Relaxed structures: Au6InSn

Shear strain was applied to Au6InSn between [100] and [010]. The strain is the decrease of the right angle between them, in hundredths of a radian. Indices refer to the conventional cell of the ordered crystal (Cmmm). On the tetragonal axes of the simpler crystal in which In and Sn aren't told apart, [010] is of the type <001> and [100] is of the type <100>. Only the atoms relaxed in the strained cells.

Au6InSn (Cmmm), relaxed in PBEsol (GPAW):
{"group": "Cmmm", "cell": {"a": 7.214, "b": 11.336, "c": 3.667}, "sites": [["Au", "4i", 0, 0.2498, 0], ["Au", "8q", 0.2465, 0.1268, 0.5], ["In", "2a", 0, 0, 0], ["Sn", "2b", 0, 0.5, 0]]}

Au6InSn (Cmmm), relaxed in LDA (SIESTA):
{"group": "Cmmm", "cell": {"a": 6.962, "b": 11.467, "c": 3.611}, "sites": [["Au", "4i", 0, 0.2509, 0], ["Au", "8q", 0.2449, 0.128, 0.5], ["In", "2a", 0, 0, 0], ["Sn", "2b", 0, 0.5, 0]]}

Au6InSn (Cmmm), +0.75% shear strain between [100] and [010], relaxed in r2SCAN (VASP):
{"group": "P2/m", "cell": {"a": 6.712, "b": 3.713, "c": 6.758, "beta": 113.97}, "sites": [["Au", "2m", 0.2491, 0, 0.7514], ["Au", "2n", 0.1207, 0.5, 0.374], ["Au", "2n", 0.3734, 0.5, 0.1202], ["In", "1a", 0, 0, 0], ["Sn", "1g", 0.5, 0, 0.5]]}

Au6InSn (Cmmm), +0.75% shear strain between [100] and [010], relaxed in PBEsol (GPAW):
{"group": "P2/m", "cell": {"a": 6.695, "b": 3.667, "c": 6.741, "beta": 115.06}, "sites": [["Au", "2m", 0.2501, 0, 0.7505], ["Au", "2n", 0.1199, 0.5, 0.3736], ["Au", "2n", 0.3728, 0.5, 0.1193], ["In", "1a", 0, 0, 0], ["Sn", "1g", 0.5, 0, 0.5]]}

Au6InSn (Cmmm), +1.5% shear strain between [100] and [010], relaxed in r2SCAN (VASP):
{"group": "P2/m", "cell": {"a": 6.689, "b": 3.713, "c": 6.781, "beta": 113.97}, "sites": [["Au", "2m", 0.2494, 0, 0.7517], ["Au", "2n", 0.1209, 0.5, 0.3743], ["Au", "2n", 0.373, 0.5, 0.1199], ["In", "1a", 0, 0, 0], ["Sn", "1g", 0.5, 0, 0.5]]}

Au6InSn (Cmmm), +1.5% shear strain between [100] and [010], relaxed in PBEsol (GPAW):
{"group": "P2/m", "cell": {"a": 6.673, "b": 3.667, "c": 6.764, "beta": 115.07}, "sites": [["Au", "2m", 0.2504, 0, 0.7508], ["Au", "2n", 0.1203, 0.5, 0.374], ["Au", "2n", 0.3724, 0.5, 0.1189], ["In", "1a", 0, 0, 0], ["Sn", "1g", 0.5, 0, 0.5]]}

Au6InSn (Cmmm), +2.25% shear strain between [100] and [010], relaxed in r2SCAN (VASP):
{"group": "P2/m", "cell": {"a": 6.666, "b": 3.713, "c": 6.804, "beta": 113.97}, "sites": [["Au", "2m", 0.2497, 0, 0.7519], ["Au", "2n", 0.1211, 0.5, 0.3746], ["Au", "2n", 0.3728, 0.5, 0.1197], ["In", "1a", 0, 0, 0], ["Sn", "1g", 0.5, 0, 0.5]]}

Au6InSn (Cmmm), +2.25% shear strain between [100] and [010], relaxed in PBEsol (GPAW):
{"group": "P2/m", "cell": {"a": 6.65, "b": 3.667, "c": 6.787, "beta": 115.07}, "sites": [["Au", "2m", 0.2506, 0, 0.751], ["Au", "2n", 0.1206, 0.5, 0.3744], ["Au", "2n", 0.372, 0.5, 0.1186], ["In", "1a", 0, 0, 0], ["Sn", "1g", 0.5, 0, 0.5]]}

Au6InSn (Cmmm), +2.25% shear strain between [100] and [010], relaxed in LDA (SIESTA):
{"group": "P2/m", "cell": {"a": 6.64, "b": 3.611, "c": 6.774, "beta": 117.48}, "sites": [["Au", "2m", 0.2514, 0, 0.7498], ["Au", "2n", 0.1177, 0.5, 0.3738], ["Au", "2n", 0.3719, 0.5, 0.1161], ["In", "1a", 0, 0, 0], ["Sn", "1g", 0.5, 0, 0.5]]}
